Computed properties of CsVAs2S7 (C2)

This crystal was built from CsVP2S7 (C2) by replacing P by As.

Structure relaxed by HSE06 in the program VASP. Also run on that structure: TM (VASP). Relaxed separately: r2SCAN (VASP) and the machine-learned potential PET-OMat-S.

Computing times, on virtual CPUs of a shared Intel Xeon server
Method | k-points | One run
HSE06 (VASP) | 2×2×2 | not given
r2SCAN (VASP) | 5×5×5 | not given
TM (VASP) | 5×5×5 | not given
PET-OMat-S | n/a | under 1 s on 1 CPU
PBEsol+DMFT (w2dynamics) | 6×6×6 | 24 min on 8 CPUs
One run is the wall time to compute the 11-atom cell from scratch, at fixed geometry with those k-points, plus any analysis of its bands, orbitals and charges, which differs between methods. Semilocal runs correct the energies, forces and stresses of HSE06 (VASP) for a coarse k-mesh, and a single run's time leaves them out. DMFT's k-points and times are for primitive cells, which can have fewer atoms, and one run covers its bands and all the iterations of its loop.

The formation energy's elemental references include the S8 molecule. TM is Tao and Mo's meta-GGA, which comes from an expansion of the density matrix. TM typically makes a semiconductor's gap 1.0 eV too narrow. The HSE06 k-mesh is coarse, which can put its gap about 0.1 eV off. The spins were started parallel, and another order may lie lower.

Monoclinic, C2 (No. 5), with a = 8.913 Å, b = 9.971 Å, c = 7.150 Å, β = 97.1°
As 4c (0.199, 0.250, 0.572)
S 2b (0, 0.114, 1/2), 4c (0.133, 0.429, 0.706), 4c (0.156, 0.628, 0.237), 4c (0.324, 0.260, 0.334)
V 2b (0, 0.603, 1/2)
Cs 2a (0, 0.989, 0)

Method | Band gap (eV) | Formation energy (eV/atom) | Spin moment per atom (μB) | Volume per atom (Å³)
HSE06 | 2.32 | −0.601 | 0.18 | 28.66
r2SCAN | 0.69 | −0.600 | 0.18 | 27.68
PET-OMat-S | n/a | −0.438 | n/a | 29.42
TM | 0.51 | n/a | 0.18 | n/a

In HSE06 the valence edge is mainly S p and V d; the conduction edge is mainly S p, As s and V d. Dynamical mean-field theory (PBEsol+DMFT in w2dynamics; U = 4.9 eV and J = 0.64 eV on V d; a static U of 2 eV on As p and 3 eV on S p) describes the paramagnet at 600 K. Such results depend on U and J, and a gap is typically 0.6 eV off. The paramagnet is an insulator, whose states are 71% V d just below the gap and 76% just above. It has a gap of about 0.3 eV and unscreened d moments of up to 2.0 μB.

At 0 K, PET-OMat-S finds a vibration that is very soft or unstable.